Relaxed structures: Sn4S5Se3

Sheets with different numbers of (100) layers were taken from layered Sn4S5Se3, stacked as in the bulk. Indices refer to the conventional cell of the ordered crystal (Pm). On the hexagonal axes of the simpler crystal in which S and Se aren't told apart, (100) is of the type {0001}. Each sheet stands free in vacuum, and its atoms and in-plane lattice relaxed.

Sn4S5Se3 (Pm), relaxed in PBE+D3(BJ) (GPAW):
{"group": "Pm", "cell": {"a": 5.888, "b": 3.732, "c": 12.892, "beta": 90.34}, "sites": [["S", "1a", 0.2428, 0, 0.0842], ["S", "1a", 0.2478, 0, 0.5847], ["S", "1a", 0.7506, 0, 0.9133], ["S", "1a", 0.7507, 0, 0.4191], ["S", "1b", 0.7494, 0.5, 0.6659], ["Se", "1b", 0.2715, 0.5, 0.3344], ["Se", "1b", 0.2745, 0.5, 0.8331], ["Se", "1b", 0.7208, 0.5, 0.1651], ["Sn", "1a", 0.9953, 0, 0.2507], ["Sn", "1a", 0.9985, 0, 0.7485], ["Sn", "1b", 0.9987, 0.5, 0.9986], ["Sn", "1b", 0.9993, 0.5, 0.5023]]}

A sheet of Sn4S5Se3 (Pm), 1 layer, relaxed in PBE+D3(BJ) (GPAW):
12
Lattice="3.7277 0 0 0 12.8526 0 0 0 16.2604" pbc="T T F"
Se 1.864 10.71 6.465
S 0 1.126 6.667
S 1.864 4.281 6.692
S 0 7.455 6.675
Sn 1.864 0.012 8.111
Sn 0 9.63 8.098
Sn 0 3.231 8.162
Sn 1.864 6.405 8.153
S 0 5.354 9.625
S 0 11.77 9.553
Se 1.864 8.584 9.747
Se 1.864 2.13 9.78

A sheet of Sn4S5Se3 (Pm), 2 layers, relaxed in PBE+D3(BJ) (GPAW):
24
Lattice="3.7316 0 0 0 12.8666 0 0 0 22.148" pbc="T T F"
Se 1.866 10.716 6.46
S 0 1.126 6.645
S 1.866 4.287 6.673
S 0 7.463 6.665
Sn 1.866 0.017 8.088
Sn 0 3.235 8.143
Sn 1.866 6.404 8.137
Sn 0 9.637 8.091
S 0 11.793 9.534
S 0 5.355 9.609
Se 1.866 8.582 9.731
Se 1.866 2.134 9.754
Se 1.866 10.776 12.391
S 0 1.142 12.59
S 1.866 4.321 12.575
S 0 7.503 12.57
Sn 0 3.269 14.044
Sn 1.866 6.446 14.038
Sn 0 9.681 14.008
Sn 1.866 0.047 14.051
S 0 5.392 15.505
S 0 11.812 15.485
Se 1.866 8.619 15.644
Se 1.866 2.19 15.679
